Relaxed structures: MnO2

Films of MnO2 with (001) faces were cut to different thicknesses. Each has the bulk's composition, and bare surfaces. The in-plane lattice was held at the bulk's, and all atoms relaxed.

The (001) surface of MnO2 (P42/mnm), 5.7 Å film, spin-polarized, not the ground state, relaxed in PBEsol (VASP):
12
Lattice="4.4 0 0 0 4.4 0 0 0 17.2676" pbc="T T F"
O 1.244 1.244 6.416
O 3.156 3.156 6.416
Mn 0 0 6.794
Mn 2.2 2.2 7.624
O 3.507 0.893 7.994
O 0.893 3.507 7.994
O 1.307 1.307 9.274
O 3.093 3.093 9.274
Mn 0 0 9.644
Mn 2.2 2.2 10.473
O 3.444 0.956 10.852
O 0.956 3.444 10.852

The (001) surface of MnO2 (P42/mnm), 7.1 Å film, spin-polarized, not the ground state, relaxed in PBEsol (VASP):
15
Lattice="4.4 0 0 0 4.4 0 0 0 18.6902" pbc="T T F"
O 1.232 1.232 6.496
O 3.168 3.168 6.496
Mn 0 0 6.774
Mn 2.2 2.2 7.815
O 3.504 0.896 7.981
O 0.896 3.504 7.981
Mn 0 0 9.345
O 1.344 1.344 9.345
O 3.056 3.056 9.345
O 3.504 0.896 10.709
O 0.896 3.504 10.709
Mn 2.2 2.2 10.875
Mn 0 0 11.916
O 1.232 1.232 12.195
O 3.168 3.168 12.195
